Relaxed structures: ScHfZr2N

In ScHfZr2N, one Zr atom in 12 was replaced by Ti, Sn or W. All runs used one cell of 30 atoms, in which the atoms and the lattice relaxed.

ScHfZr2N (P2/m), relaxed in r2SCAN:
{"group": "P2/m", "cell": {"a": 4.422, "b": 4.614, "c": 4.615, "beta": 90.03}, "sites": [["Hf", "1f", 0, 0.5, 0.5], ["N", "1h", 0.5, 0.5, 0.5], ["Sc", "1a", 0, 0, 0], ["Zr", "1e", 0.5, 0.5, 0], ["Zr", "1g", 0.5, 0, 0.5]]}

ScHfZr2N (P2/m), relaxed in PBEsol:
{"group": "P2/m", "cell": {"a": 4.402, "b": 4.552, "c": 4.551, "beta": 90.06}, "sites": [["Hf", "1f", 0, 0.5, 0.5], ["N", "1h", 0.5, 0.5, 0.5], ["Sc", "1a", 0, 0, 0], ["Zr", "1e", 0.5, 0.5, 0], ["Zr", "1g", 0.5, 0, 0.5]]}

ScHfZr2N (P2/m), relaxed in HSE06:
{"group": "P2/m", "cell": {"a": 4.436, "b": 4.603, "c": 4.605, "beta": 90.05}, "sites": [["Hf", "1f", 0, 0.5, 0.5], ["N", "1h", 0.5, 0.5, 0.5], ["Sc", "1a", 0, 0, 0], ["Zr", "1e", 0.5, 0.5, 0], ["Zr", "1g", 0.5, 0, 0.5]]}

ScHfZr2N (P2/m), relaxed in HISS:
{"group": "P2/m", "cell": {"a": 4.428, "b": 4.614, "c": 4.612, "beta": 90.04}, "sites": [["Hf", "1f", 0, 0.5, 0.5], ["N", "1h", 0.5, 0.5, 0.5], ["Sc", "1a", 0, 0, 0], ["Zr", "1e", 0.5, 0.5, 0], ["Zr", "1g", 0.5, 0, 0.5]]}

Ti substituting for Zr in ScHfZr2N (P2/m), 1 in 12, relaxed in r2SCAN:
{"group": "C2/m", "cell": {"a": 12.678, "b": 9.265, "c": 9.954, "beta": 107.21}, "sites": [["Hf", "4i", 0.0767, 0.5, 0.8278], ["Hf", "4i", 0.0799, 0, 0.8318], ["Hf", "4i", 0.2467, 0.5, 0.4972], ["N", "2a", 0, 0, 0], ["N", "2b", 0, 0.5, 0], ["N", "4i", 0.1564, 0.5, 0.6576], ["N", "4i", 0.1658, 0, 0.667], ["Sc", "4e", 0.25, 0.25, 0], ["Sc", "8j", 0.0871, 0.2492, 0.3339], ["Ti", "2d", 0, 0.5, 0.5], ["Zr", "2c", 0, 0, 0.5], ["Zr", "4g", 0, 0.2499, 0], ["Zr", "4i", 0.1699, 0.5, 0.1624], ["Zr", "4i", 0.1722, 0, 0.1679], ["Zr", "8j", 0.1622, 0.2505, 0.6639]]}

Ti substituting for Zr in ScHfZr2N (P2/m), 1 in 12, relaxed in PBEsol:
{"group": "C2/m", "cell": {"a": 12.567, "b": 9.127, "c": 9.896, "beta": 107.61}, "sites": [["Hf", "4i", 0.0764, 0.5, 0.8274], ["Hf", "4i", 0.0797, 0, 0.8315], ["Hf", "4i", 0.2464, 0.5, 0.4969], ["N", "2a", 0, 0, 0], ["N", "2b", 0, 0.5, 0], ["N", "4i", 0.1571, 0.5, 0.6582], ["N", "4i", 0.166, 0, 0.667], ["Sc", "4e", 0.25, 0.25, 0], ["Sc", "8j", 0.0871, 0.2493, 0.334], ["Ti", "2d", 0, 0.5, 0.5], ["Zr", "2c", 0, 0, 0.5], ["Zr", "4g", 0, 0.2498, 0], ["Zr", "4i", 0.1701, 0.5, 0.1621], ["Zr", "4i", 0.1723, 0, 0.1678], ["Zr", "8j", 0.162, 0.2505, 0.6638]]}

Ti substituting for Zr in ScHfZr2N (P2/m), 1 in 12, relaxed in HSE06:
{"group": "C2/m", "cell": {"a": 12.667, "b": 9.265, "c": 9.972, "beta": 107.65}, "sites": [["Hf", "4i", 0.0772, 0.5, 0.8285], ["Hf", "4i", 0.08, 0, 0.8322], ["Hf", "4i", 0.247, 0.5, 0.4973], ["N", "2a", 0, 0, 0], ["N", "2b", 0, 0.5, 0], ["N", "4i", 0.1555, 0.5, 0.6569], ["N", "4i", 0.1656, 0, 0.6671], ["Sc", "4e", 0.25, 0.25, 0], ["Sc", "8j", 0.0872, 0.2493, 0.3341], ["Ti", "2d", 0, 0.5, 0.5], ["Zr", "2c", 0, 0, 0.5], ["Zr", "4g", 0, 0.2502, 0], ["Zr", "4i", 0.1696, 0.5, 0.1632], ["Zr", "4i", 0.1722, 0, 0.1689], ["Zr", "8j", 0.1626, 0.2502, 0.6643]]}

Ti substituting for Zr in ScHfZr2N (P2/m), 1 in 12, relaxed in HISS:
{"group": "C2/m", "cell": {"a": 12.638, "b": 9.324, "c": 9.955, "beta": 107.65}, "sites": [["Hf", "4i", 0.0775, 0.5, 0.8288], ["Hf", "4i", 0.0801, 0, 0.8326], ["Hf", "4i", 0.2474, 0.5, 0.4971], ["N", "2a", 0, 0, 0], ["N", "2b", 0, 0.5, 0], ["N", "4i", 0.1545, 0.5, 0.6557], ["N", "4i", 0.1654, 0, 0.6674], ["Sc", "4e", 0.25, 0.25, 0], ["Sc", "8j", 0.0872, 0.2493, 0.3344], ["Ti", "2d", 0, 0.5, 0.5], ["Zr", "2c", 0, 0, 0.5], ["Zr", "4g", 0, 0.2506, 0], ["Zr", "4i", 0.1693, 0.5, 0.1637], ["Zr", "4i", 0.1721, 0, 0.1695], ["Zr", "8j", 0.1629, 0.25, 0.6646]]}

Sn substituting for Zr in ScHfZr2N (P2/m), 1 in 12, relaxed in r2SCAN:
{"group": "C2/m", "cell": {"a": 12.86, "b": 9.196, "c": 9.956, "beta": 105.2}, "sites": [["Hf", "4i", 0.0821, 0, 0.8306], ["Hf", "4i", 0.0827, 0.5, 0.8323], ["Hf", "4i", 0.248, 0, 0.5008], ["N", "2a", 0, 0, 0], ["N", "2b", 0, 0.5, 0], ["N", "4i", 0.1666, 0, 0.6667], ["N", "4i", 0.1826, 0.5, 0.6798], ["Sc", "4e", 0.25, 0.25, 0], ["Sc", "8j", 0.08, 0.2558, 0.337], ["Sn", "2d", 0, 0.5, 0.5], ["Zr", "2c", 0, 0, 0.5], ["Zr", "4g", 0, 0.2524, 0], ["Zr", "4i", 0.1607, 0, 0.1608], ["Zr", "4i", 0.1677, 0.5, 0.161], ["Zr", "8j", 0.1694, 0.2469, 0.6652]]}

Sn substituting for Zr in ScHfZr2N (P2/m), 1 in 12, relaxed in PBEsol:
{"group": "C2/m", "cell": {"a": 12.739, "b": 9.06, "c": 9.9, "beta": 105.73}, "sites": [["Hf", "4i", 0.082, 0, 0.8309], ["Hf", "4i", 0.082, 0.5, 0.8321], ["Hf", "4i", 0.2488, 0, 0.5012], ["N", "2a", 0, 0, 0], ["N", "2b", 0, 0.5, 0], ["N", "4i", 0.1663, 0, 0.6665], ["N", "4i", 0.1803, 0.5, 0.6783], ["Sc", "4e", 0.25, 0.25, 0], ["Sc", "8j", 0.0808, 0.2549, 0.3359], ["Sn", "2d", 0, 0.5, 0.5], ["Zr", "2c", 0, 0, 0.5], ["Zr", "4g", 0, 0.2519, 0], ["Zr", "4i", 0.1612, 0, 0.1614], ["Zr", "4i", 0.168, 0.5, 0.1622], ["Zr", "8j", 0.1683, 0.2482, 0.665]]}

Sn substituting for Zr in ScHfZr2N (P2/m), 1 in 12, relaxed in HSE06:
{"group": "C2/m", "cell": {"a": 12.852, "b": 9.193, "c": 9.97, "beta": 105.59}, "sites": [["Hf", "4i", 0.0823, 0, 0.8306], ["Hf", "4i", 0.0828, 0.5, 0.8334], ["Hf", "4i", 0.2472, 0, 0.5008], ["N", "2a", 0, 0, 0], ["N", "2b", 0, 0.5, 0], ["N", "4i", 0.1668, 0, 0.6668], ["N", "4i", 0.1827, 0.5, 0.6796], ["Sc", "4e", 0.25, 0.25, 0], ["Sc", "8j", 0.0801, 0.2552, 0.337], ["Sn", "2d", 0, 0.5, 0.5], ["Zr", "2c", 0, 0, 0.5], ["Zr", "4g", 0, 0.2531, 0], ["Zr", "4i", 0.1607, 0, 0.1605], ["Zr", "4i", 0.1671, 0.5, 0.1611], ["Zr", "8j", 0.1697, 0.2452, 0.6653]]}

Sn substituting for Zr in ScHfZr2N (P2/m), 1 in 12, relaxed in HISS:
{"group": "C2/m", "cell": {"a": 12.838, "b": 9.222, "c": 9.951, "beta": 105.34}, "sites": [["Hf", "4i", 0.082, 0, 0.8301], ["Hf", "4i", 0.0822, 0.5, 0.8331], ["Hf", "4i", 0.2469, 0, 0.5004], ["N", "2a", 0, 0, 0], ["N", "2b", 0, 0.5, 0], ["N", "4i", 0.1672, 0, 0.6669], ["N", "4i", 0.1839, 0.5, 0.6808], ["Sc", "4e", 0.25, 0.25, 0], ["Sc", "8j", 0.08, 0.2556, 0.3376], ["Sn", "2d", 0, 0.5, 0.5], ["Zr", "2c", 0, 0, 0.5], ["Zr", "4g", 0, 0.2533, 0], ["Zr", "4i", 0.1606, 0, 0.1591], ["Zr", "4i", 0.1675, 0.5, 0.1598], ["Zr", "8j", 0.1697, 0.2443, 0.6645]]}

W substituting for Zr in ScHfZr2N (P2/m), 1 in 12, relaxed in r2SCAN:
{"group": "C2/m", "cell": {"a": 12.657, "b": 9.254, "c": 9.928, "beta": 107.11}, "sites": [["Hf", "4i", 0.0772, 0.5, 0.8262], ["Hf", "4i", 0.0805, 0, 0.831], ["Hf", "4i", 0.2471, 0.5, 0.4965], ["N", "2a", 0, 0, 0], ["N", "2b", 0, 0.5, 0], ["N", "4i", 0.1625, 0.5, 0.6619], ["N", "4i", 0.1661, 0, 0.6667], ["Sc", "4e", 0.25, 0.25, 0], ["Sc", "8j", 0.0831, 0.2561, 0.3389], ["W", "2d", 0, 0.5, 0.5], ["Zr", "2c", 0, 0, 0.5], ["Zr", "4g", 0, 0.2504, 0], ["Zr", "4i", 0.1691, 0.5, 0.1624], ["Zr", "4i", 0.1706, 0, 0.1671], ["Zr", "8j", 0.1642, 0.2492, 0.664]]}

W substituting for Zr in ScHfZr2N (P2/m), 1 in 12, relaxed in PBEsol:
{"group": "C2/m", "cell": {"a": 12.546, "b": 9.119, "c": 9.879, "beta": 107.63}, "sites": [["Hf", "4i", 0.0758, 0.5, 0.8257], ["Hf", "4i", 0.0795, 0, 0.8305], ["Hf", "4i", 0.2466, 0.5, 0.496], ["N", "2a", 0, 0, 0], ["N", "2b", 0, 0.5, 0], ["N", "4i", 0.1613, 0.5, 0.6612], ["N", "4i", 0.1662, 0, 0.6668], ["Sc", "4e", 0.25, 0.25, 0], ["Sc", "8j", 0.0842, 0.2551, 0.3381], ["W", "2d", 0, 0.5, 0.5], ["Zr", "2c", 0, 0, 0.5], ["Zr", "4g", 0, 0.2501, 0], ["Zr", "4i", 0.1701, 0.5, 0.161], ["Zr", "4i", 0.1717, 0, 0.1674], ["Zr", "8j", 0.1631, 0.2495, 0.6637]]}

W substituting for Zr in ScHfZr2N (P2/m), 1 in 12, relaxed in HSE06:
{"group": "C2/m", "cell": {"a": 12.66, "b": 9.236, "c": 9.947, "beta": 107.45}, "sites": [["Hf", "4i", 0.0787, 0.5, 0.8267], ["Hf", "4i", 0.0817, 0, 0.8318], ["Hf", "4i", 0.248, 0.5, 0.4965], ["N", "2a", 0, 0, 0], ["N", "2b", 0, 0.5, 0], ["N", "4i", 0.1639, 0.5, 0.6626], ["N", "4i", 0.1658, 0, 0.6667], ["Sc", "4e", 0.25, 0.25, 0], ["Sc", "8j", 0.0822, 0.2569, 0.3392], ["W", "2d", 0, 0.5, 0.5], ["Zr", "2c", 0, 0, 0.5], ["Zr", "4g", 0, 0.2505, 0], ["Zr", "4i", 0.1678, 0.5, 0.1651], ["Zr", "4i", 0.1696, 0, 0.1668], ["Zr", "8j", 0.1654, 0.2488, 0.6647]]}

W substituting for Zr in ScHfZr2N (P2/m), 1 in 12, relaxed in HISS:
{"group": "C2/m", "cell": {"a": 12.642, "b": 9.276, "c": 9.927, "beta": 107.35}, "sites": [["Hf", "4i", 0.0787, 0.5, 0.8261], ["Hf", "4i", 0.0821, 0, 0.8323], ["Hf", "4i", 0.2479, 0.5, 0.4962], ["N", "2a", 0, 0, 0], ["N", "2b", 0, 0.5, 0], ["N", "4i", 0.1652, 0.5, 0.6632], ["N", "4i", 0.1654, 0, 0.6666], ["Sc", "4e", 0.25, 0.25, 0], ["Sc", "8j", 0.0819, 0.2573, 0.3393], ["W", "2d", 0, 0.5, 0.5], ["Zr", "2c", 0, 0, 0.5], ["Zr", "4g", 0, 0.2506, 0], ["Zr", "4i", 0.1675, 0.5, 0.1663], ["Zr", "4i", 0.1693, 0, 0.1665], ["Zr", "8j", 0.1659, 0.2486, 0.6651]]}
